Relaxed structures: HgZn2SSe2

In HgZn2SSe2, every Zn atom was replaced by Be, Mg or Cd. Each began in the structure of HgZn2SSe2, and the atoms and the lattice relaxed within its symmetry.

HgZn2SSe2 (P3m1), relaxed in LDA (GPAW):
{"group": "P3m1", "cell": {"a": 3.961, "c": 9.904}, "sites": [["Hg", "1c", "2/3", "1/3", 0.3437], ["S", "1a", 0, 0, 0.9152], ["Se", "1b", "1/3", "2/3", 0.2226], ["Se", "1c", "2/3", "1/3", 0.6036], ["Zn", "1a", 0, 0, 0.6841], ["Zn", "1b", "1/3", "2/3", 0.9808]]}

HgZn2SSe2 (P3m1), relaxed in MS-B86bl (VASP):
{"group": "P3m1", "cell": {"a": 4.078, "c": 10.088}, "sites": [["Hg", "1c", "2/3", "1/3", 0.3413], ["S", "1a", 0, 0, 0.9155], ["Se", "1b", "1/3", "2/3", 0.2259], ["Se", "1c", "2/3", "1/3", 0.6018], ["Zn", "1a", 0, 0, 0.683], ["Zn", "1b", "1/3", "2/3", 0.9825]]}

HgZn2SSe2 (P3m1), relaxed in r2SCAN+D3(BJ)+SOC (our DFT code):
{"group": "P3m1", "cell": {"a": 4.008, "c": 10.014}, "sites": [["Hg", "1c", "2/3", "1/3", 0.3436], ["S", "1a", 0, 0, 0.9149], ["Se", "1b", "1/3", "2/3", 0.2238], ["Se", "1c", "2/3", "1/3", 0.6026], ["Zn", "1a", 0, 0, 0.6834], ["Zn", "1b", "1/3", "2/3", 0.9816]]}

HgZn2SSe2 (P3m1), relaxed in PBEsol+D3 (SIESTA):
{"group": "P3m1", "cell": {"a": 4.0, "c": 10.051}, "sites": [["Hg", "1c", "2/3", "1/3", 0.3441], ["S", "1a", 0, 0, 0.9154], ["Se", "1b", "1/3", "2/3", 0.223], ["Se", "1c", "2/3", "1/3", 0.6029], ["Zn", "1a", 0, 0, 0.6849], ["Zn", "1b", "1/3", "2/3", 0.9798]]}

HgBe2SSe2 (P3m1), relaxed in PBEsol (our DFT code):
{"group": "P3m1", "cell": {"a": 3.737, "c": 9.583}, "sites": [["Be", "1a", 0, 0, 0.6931], ["Be", "1b", "1/3", "2/3", 0.9742], ["Hg", "1c", "2/3", "1/3", 0.3527], ["S", "1a", 0, 0, 0.9095], ["Se", "1b", "1/3", "2/3", 0.2017], ["Se", "1c", "2/3", "1/3", 0.6188]]}

HgBe2SSe2 (P3m1), relaxed in LDA (GPAW):
{"group": "P3m1", "cell": {"a": 3.707, "c": 9.515}, "sites": [["Be", "1a", 0, 0, 0.6929], ["Be", "1b", "1/3", "2/3", 0.9742], ["Hg", "1c", "2/3", "1/3", 0.3528], ["S", "1a", 0, 0, 0.9096], ["Se", "1b", "1/3", "2/3", 0.2016], ["Se", "1c", "2/3", "1/3", 0.6189]]}

HgBe2SSe2 (P3m1), relaxed in MS-B86bl (VASP):
{"group": "P3m1", "cell": {"a": 3.789, "c": 9.667}, "sites": [["Be", "1a", 0, 0, 0.6927], ["Be", "1b", "1/3", "2/3", 0.9755], ["Hg", "1c", "2/3", "1/3", 0.3516], ["S", "1a", 0, 0, 0.9091], ["Se", "1b", "1/3", "2/3", 0.2035], ["Se", "1c", "2/3", "1/3", 0.6175]]}

HgBe2SSe2 (P3m1), relaxed in r2SCAN+D3(BJ)+SOC (our DFT code):
{"group": "P3m1", "cell": {"a": 3.734, "c": 9.602}, "sites": [["Be", "1a", 0, 0, 0.6932], ["Be", "1b", "1/3", "2/3", 0.975], ["Hg", "1c", "2/3", "1/3", 0.3531], ["S", "1a", 0, 0, 0.9089], ["Se", "1b", "1/3", "2/3", 0.2017], ["Se", "1c", "2/3", "1/3", 0.6182]]}

HgBe2SSe2 (P3m1), relaxed in HSE06 (VASP):
{"group": "P3m1", "cell": {"a": 3.764, "c": 9.612}, "sites": [["Be", "1a", 0, 0, 0.6937], ["Be", "1b", "1/3", "2/3", 0.9749], ["Hg", "1c", "2/3", "1/3", 0.3514], ["S", "1a", 0, 0, 0.9093], ["Se", "1b", "1/3", "2/3", 0.2019], ["Se", "1c", "2/3", "1/3", 0.6187]]}

HgMg2SSe2 (P3m1), relaxed in PBEsol (our DFT code):
{"group": "P3m1", "cell": {"a": 4.191, "c": 10.176}, "sites": [["Hg", "1c", "2/3", "1/3", 0.3366], ["Mg", "1a", 0, 0, 0.677], ["Mg", "1b", "1/3", "2/3", 0.9845], ["S", "1a", 0, 0, 0.9182], ["Se", "1b", "1/3", "2/3", 0.2378], ["Se", "1c", "2/3", "1/3", 0.5959]]}

HgMg2SSe2 (P3m1), relaxed in LDA (GPAW):
{"group": "P3m1", "cell": {"a": 4.149, "c": 10.07}, "sites": [["Hg", "1c", "2/3", "1/3", 0.3369], ["Mg", "1a", 0, 0, 0.677], ["Mg", "1b", "1/3", "2/3", 0.9843], ["S", "1a", 0, 0, 0.9183], ["Se", "1b", "1/3", "2/3", 0.2371], ["Se", "1c", "2/3", "1/3", 0.5964]]}

HgMg2SSe2 (P3m1), relaxed in MS-B86bl (VASP):
{"group": "P3m1", "cell": {"a": 4.237, "c": 10.3}, "sites": [["Hg", "1c", "2/3", "1/3", 0.3365], ["Mg", "1a", 0, 0, 0.6767], ["Mg", "1b", "1/3", "2/3", 0.9852], ["S", "1a", 0, 0, 0.9174], ["Se", "1b", "1/3", "2/3", 0.2384], ["Se", "1c", "2/3", "1/3", 0.5957]]}

HgMg2SSe2 (P3m1), relaxed in r2SCAN+D3(BJ)+SOC (our DFT code):
{"group": "P3m1", "cell": {"a": 4.174, "c": 10.176}, "sites": [["Hg", "1c", "2/3", "1/3", 0.3377], ["Mg", "1a", 0, 0, 0.6772], ["Mg", "1b", "1/3", "2/3", 0.9846], ["S", "1a", 0, 0, 0.9175], ["Se", "1b", "1/3", "2/3", 0.2364], ["Se", "1c", "2/3", "1/3", 0.5967]]}

HgMg2SSe2 (P3m1), relaxed in HSE06 (VASP):
{"group": "P3m1", "cell": {"a": 4.202, "c": 10.239}, "sites": [["Hg", "1c", "2/3", "1/3", 0.3371], ["Mg", "1a", 0, 0, 0.6777], ["Mg", "1b", "1/3", "2/3", 0.9847], ["S", "1a", 0, 0, 0.9173], ["Se", "1b", "1/3", "2/3", 0.2364], ["Se", "1c", "2/3", "1/3", 0.5967]]}

HgCd2SSe2 (P3m1), relaxed in r2SCAN (our DFT code):
{"group": "P3m1", "cell": {"a": 4.289, "c": 10.501}, "sites": [["Cd", "1a", 0, 0, 0.6756], ["Cd", "1b", "1/3", "2/3", 0.9897], ["Hg", "1c", "2/3", "1/3", 0.3346], ["S", "1a", 0, 0, 0.9185], ["Se", "1b", "1/3", "2/3", 0.243], ["Se", "1c", "2/3", "1/3", 0.5885]]}

HgCd2SSe2 (P3m1), relaxed in PBEsol (our DFT code):
{"group": "P3m1", "cell": {"a": 4.253, "c": 10.415}, "sites": [["Cd", "1a", 0, 0, 0.6761], ["Cd", "1b", "1/3", "2/3", 0.9894], ["Hg", "1c", "2/3", "1/3", 0.3345], ["S", "1a", 0, 0, 0.9188], ["Se", "1b", "1/3", "2/3", 0.243], ["Se", "1c", "2/3", "1/3", 0.5882]]}

HgCd2SSe2 (P3m1), relaxed in LDA (GPAW):
{"group": "P3m1", "cell": {"a": 4.201, "c": 10.297}, "sites": [["Cd", "1a", 0, 0, 0.6765], ["Cd", "1b", "1/3", "2/3", 0.9889], ["Hg", "1c", "2/3", "1/3", 0.3349], ["S", "1a", 0, 0, 0.9188], ["Se", "1b", "1/3", "2/3", 0.2418], ["Se", "1c", "2/3", "1/3", 0.589]]}

HgCd2SSe2 (P3m1), relaxed in MS-B86bl (VASP):
{"group": "P3m1", "cell": {"a": 4.32, "c": 10.566}, "sites": [["Cd", "1a", 0, 0, 0.6747], ["Cd", "1b", "1/3", "2/3", 0.991], ["Hg", "1c", "2/3", "1/3", 0.3339], ["S", "1a", 0, 0, 0.9183], ["Se", "1b", "1/3", "2/3", 0.2449], ["Se", "1c", "2/3", "1/3", 0.5873]]}

HgCd2SSe2 (P3m1), relaxed in r2SCAN+D3(BJ)+SOC (our DFT code):
{"group": "P3m1", "cell": {"a": 4.261, "c": 10.426}, "sites": [["Cd", "1a", 0, 0, 0.6755], ["Cd", "1b", "1/3", "2/3", 0.9899], ["Hg", "1c", "2/3", "1/3", 0.3343], ["S", "1a", 0, 0, 0.9188], ["Se", "1b", "1/3", "2/3", 0.2437], ["Se", "1c", "2/3", "1/3", 0.5878]]}

HgCd2SSe2 (P3m1), relaxed in HSE06 (VASP):
{"group": "P3m1", "cell": {"a": 4.296, "c": 10.516}, "sites": [["Cd", "1a", 0, 0, 0.6752], ["Cd", "1b", "1/3", "2/3", 0.9904], ["Hg", "1c", "2/3", "1/3", 0.3342], ["S", "1a", 0, 0, 0.9183], ["Se", "1b", "1/3", "2/3", 0.244], ["Se", "1c", "2/3", "1/3", 0.5878]]}

HgCd2SSe2 (P3m1), relaxed in PBEsol+D3 (SIESTA):
{"group": "P3m1", "cell": {"a": 4.238, "c": 10.399}, "sites": [["Cd", "1a", 0, 0, 0.6777], ["Cd", "1b", "1/3", "2/3", 0.9879], ["Hg", "1c", "2/3", "1/3", 0.3349], ["S", "1a", 0, 0, 0.9193], ["Se", "1b", "1/3", "2/3", 0.2413], ["Se", "1c", "2/3", "1/3", 0.5889]]}

HgCd2SSe2 (P3m1), held on the lattice of HgZn2SSe2, relaxed in r2SCAN (our DFT code):
{"group": "P3m1", "cell": {"a": 4.036, "c": 10.079}, "sites": [["Cd", "1a", 0, 0, 0.6789], ["Cd", "1b", "1/3", "2/3", 0.989], ["Hg", "1c", "2/3", "1/3", 0.3376], ["S", "1a", 0, 0, 0.9187], ["Se", "1b", "1/3", "2/3", 0.2388], ["Se", "1c", "2/3", "1/3", 0.5869]]}

HgCd2SSe2 (P3m1), held on the lattice of HgZn2SSe2, relaxed in PBEsol (our DFT code):
{"group": "P3m1", "cell": {"a": 4.012, "c": 10.0}, "sites": [["Cd", "1a", 0, 0, 0.6793], ["Cd", "1b", "1/3", "2/3", 0.9883], ["Hg", "1c", "2/3", "1/3", 0.3372], ["S", "1a", 0, 0, 0.9194], ["Se", "1b", "1/3", "2/3", 0.2386], ["Se", "1c", "2/3", "1/3", 0.5871]]}

HgCd2SSe2 (P3m1), held on the lattice of HgZn2SSe2, relaxed in LDA (GPAW):
{"group": "P3m1", "cell": {"a": 3.961, "c": 9.904}, "sites": [["Cd", "1a", 0, 0, 0.6799], ["Cd", "1b", "1/3", "2/3", 0.9878], ["Hg", "1c", "2/3", "1/3", 0.3381], ["S", "1a", 0, 0, 0.9192], ["Se", "1b", "1/3", "2/3", 0.2371], ["Se", "1c", "2/3", "1/3", 0.5878]]}

HgCd2SSe2 (P3m1), held on the lattice of HgZn2SSe2, relaxed in MS-B86bl (VASP):
{"group": "P3m1", "cell": {"a": 4.078, "c": 10.088}, "sites": [["Cd", "1a", 0, 0, 0.6772], ["Cd", "1b", "1/3", "2/3", 0.9896], ["Hg", "1c", "2/3", "1/3", 0.3358], ["S", "1a", 0, 0, 0.9193], ["Se", "1b", "1/3", "2/3", 0.2414], ["Se", "1c", "2/3", "1/3", 0.5866]]}

HgCd2SSe2 (P3m1), held on the lattice of HgZn2SSe2, relaxed in r2SCAN+D3(BJ)+SOC (our DFT code):
{"group": "P3m1", "cell": {"a": 4.008, "c": 10.014}, "sites": [["Cd", "1a", 0, 0, 0.679], ["Cd", "1b", "1/3", "2/3", 0.9892], ["Hg", "1c", "2/3", "1/3", 0.3374], ["S", "1a", 0, 0, 0.919], ["Se", "1b", "1/3", "2/3", 0.2391], ["Se", "1c", "2/3", "1/3", 0.5863]]}

HgCd2SSe2 (P3m1), held on the lattice of HgZn2SSe2, relaxed in HSE06 (VASP):
{"group": "P3m1", "cell": {"a": 4.063, "c": 10.079}, "sites": [["Cd", "1a", 0, 0, 0.6779], ["Cd", "1b", "1/3", "2/3", 0.9892], ["Hg", "1c", "2/3", "1/3", 0.3363], ["S", "1a", 0, 0, 0.9191], ["Se", "1b", "1/3", "2/3", 0.2404], ["Se", "1c", "2/3", "1/3", 0.587]]}
